Relaxed structures: Pd2PtZn2O8

In Pd2PtZn2O8, every Zn atom was replaced by Cd or Hg. Each began in the structure of Pd2PtZn2O8, and the atoms and the lattice relaxed within its symmetry.

Pd2PtZn2O8 (C2/m), relaxed in LAK (VASP):
{"group": "C2/m", "cell": {"a": 9.822, "b": 5.998, "c": 5.322, "beta": 101.92}, "sites": [["O", "4i", 0.1051, 0, 0.3692], ["O", "4i", 0.1092, 0.5, 0.3866], ["O", "8j", 0.1227, 0.2269, 0.8618], ["Pd", "4h", 0, 0.2524, 0.5], ["Pt", "2a", 0, 0, 0], ["Zn", "4i", 0.1979, 0.5, 0.0881]]}

Pd2PtZn2O8 (C2/m), relaxed in WC (SIESTA):
{"group": "C2/m", "cell": {"a": 9.69, "b": 5.934, "c": 5.268, "beta": 102.59}, "sites": [["O", "4i", 0.107, 0, 0.3731], ["O", "4i", 0.1126, 0.5, 0.3976], ["O", "8j", 0.1225, 0.2263, 0.8626], ["Pd", "4h", 0, 0.2514, 0.5], ["Pt", "2a", 0, 0, 0], ["Zn", "4i", 0.1963, 0.5, 0.0922]]}

Pd2PtCd2O8 (C2/m), relaxed in PBEsol (GPAW):
{"group": "C2/m", "cell": {"a": 10.665, "b": 6.107, "c": 5.24, "beta": 108.08}, "sites": [["Cd", "4i", 0.2122, 0.5, 0.1421], ["O", "4i", 0.0999, 0, 0.3987], ["O", "4i", 0.1069, 0.5, 0.4382], ["O", "8j", 0.1115, 0.2201, 0.8844], ["Pd", "4h", 0, 0.2526, 0.5], ["Pt", "2a", 0, 0, 0]]}

Pd2PtCd2O8 (C2/m), relaxed in WC (SIESTA):
{"group": "C2/m", "cell": {"a": 10.693, "b": 6.132, "c": 5.251, "beta": 108.54}, "sites": [["Cd", "4i", 0.211, 0.5, 0.1436], ["O", "4i", 0.1007, 0, 0.402], ["O", "4i", 0.1089, 0.5, 0.4477], ["O", "8j", 0.1115, 0.2195, 0.885], ["Pd", "4h", 0, 0.2525, 0.5], ["Pt", "2a", 0, 0, 0]]}

Pd2PtHg2O8 (C2/m), relaxed in PBEsol (GPAW):
{"group": "C2/m", "cell": {"a": 10.908, "b": 6.134, "c": 5.28, "beta": 107.11}, "sites": [["Hg", "4i", 0.2151, 0.5, 0.1521], ["O", "4i", 0.0963, 0, 0.3929], ["O", "4i", 0.1046, 0.5, 0.4421], ["O", "8j", 0.107, 0.2186, 0.8792], ["Pd", "4h", 0, 0.2515, 0.5], ["Pt", "2a", 0, 0, 0]]}

Pd2PtHg2O8 (C2/m), relaxed in LAK (VASP):
{"group": "C2/m", "cell": {"a": 11.148, "b": 6.218, "c": 5.351, "beta": 107.33}, "sites": [["Hg", "4i", 0.2152, 0.5, 0.1524], ["O", "4i", 0.0958, 0, 0.3935], ["O", "4i", 0.1034, 0.5, 0.4413], ["O", "8j", 0.1061, 0.2191, 0.8793], ["Pd", "4h", 0, 0.2525, 0.5], ["Pt", "2a", 0, 0, 0]]}

Pd2PtHg2O8 (C2/m), relaxed in WC (SIESTA):
{"group": "C2/m", "cell": {"a": 10.872, "b": 6.155, "c": 5.292, "beta": 107.71}, "sites": [["Hg", "4i", 0.2129, 0.5, 0.151], ["O", "4i", 0.0978, 0, 0.3968], ["O", "4i", 0.1073, 0.5, 0.4518], ["O", "8j", 0.1079, 0.2182, 0.88], ["Pd", "4h", 0, 0.2514, 0.5], ["Pt", "2a", 0, 0, 0]]}

Pd2PtCd2O8 (C2/m), held on the lattice of Pd2PtZn2O8, relaxed in r2SCAN (VASP):
{"group": "C2/m", "cell": {"a": 9.719, "b": 5.926, "c": 5.268, "beta": 101.71}, "sites": [["Cd", "4i", 0.2035, 0.5, 0.111], ["O", "4i", 0.1101, 0, 0.3739], ["O", "4i", 0.1172, 0.5, 0.4387], ["O", "8j", 0.1102, 0.232, 0.8555], ["Pd", "4h", 0, 0.2504, 0.5], ["Pt", "2a", 0, 0, 0]]}

Pd2PtCd2O8 (C2/m), held on the lattice of Pd2PtZn2O8, relaxed in PBEsol (GPAW):
{"group": "C2/m", "cell": {"a": 9.647, "b": 5.926, "c": 5.267, "beta": 101.81}, "sites": [["Cd", "4i", 0.2004, 0.5, 0.1077], ["O", "4i", 0.1099, 0, 0.3726], ["O", "4i", 0.1179, 0.5, 0.4377], ["O", "8j", 0.1115, 0.2294, 0.8562], ["Pd", "4h", 0, 0.2499, 0.5], ["Pt", "2a", 0, 0, 0]]}

Pd2PtCd2O8 (C2/m), held on the lattice of Pd2PtZn2O8, relaxed in WC (SIESTA):
{"group": "C2/m", "cell": {"a": 9.689, "b": 5.934, "c": 5.268, "beta": 102.59}, "sites": [["Cd", "4i", 0.1996, 0.5, 0.1154], ["O", "4i", 0.1112, 0, 0.3775], ["O", "4i", 0.1206, 0.5, 0.4495], ["O", "8j", 0.1116, 0.2292, 0.8584], ["Pd", "4h", 0, 0.2497, 0.5], ["Pt", "2a", 0, 0, 0]]}
